Relaxed structures: HfZrSe2Te2

In a sheet of HfZrSe2Te2, every Hf atom was replaced by Ti, Mo or Sn. Each began in the structure of HfZrSe2Te2, and the atoms and the in-plane lattice relaxed within its symmetry.

A sheet of TiZrSe2Te2, relaxed in PBE (Quantum ESPRESSO):
6
Lattice="3.7745 0 0 0 6.5438 0 0 0 16.3044" pbc="T T F"
Te 1.887 1.042 6.5
Te 0 4.413 6.468
Ti 0 0 8.325
Zr 1.887 3.274 8.388
Se 0 2.086 9.839
Se 1.887 5.545 9.759

A sheet of MoZrSe2Te2, spin-polarized, unstable to distortion according to a learned potential, relaxed in PBE (Quantum ESPRESSO):
6
Lattice="3.6467 0 0 0 6.2709 0 0 0 16.3315" pbc="T T F"
Te 0 4.203 6.386
Te 1.823 1.014 6.455
Mo 0 6.236 8.288
Zr 1.823 3.138 8.405
Se 1.823 5.339 9.879
Se 0 2.019 9.952

A sheet of SnZrSe2Te2, relaxed in PBE (Quantum ESPRESSO):
6
Lattice="3.8925 0 0 0 7.0406 0 0 0 16.3555" pbc="T T F"
Te 1.946 1.516 6.459
Te 0 4.474 6.553
Sn 0 6.987 8.097
Zr 1.946 3.517 8.644
Se 1.946 5.895 9.78
Se 0 2.253 9.908

A sheet of TiZrSe2Te2, held on the lattice of HfZrSe2Te2, relaxed in PBE (Quantum ESPRESSO):
6
Lattice="3.8771 0 0 0 6.7113 0 0 0 16.4074" pbc="T T F"
Te 1.939 1.068 6.59
Te 0 4.525 6.563
Zr 1.939 3.358 8.444
Ti 0 6.709 8.378
Se 0 2.142 9.839
Se 1.939 5.687 9.759
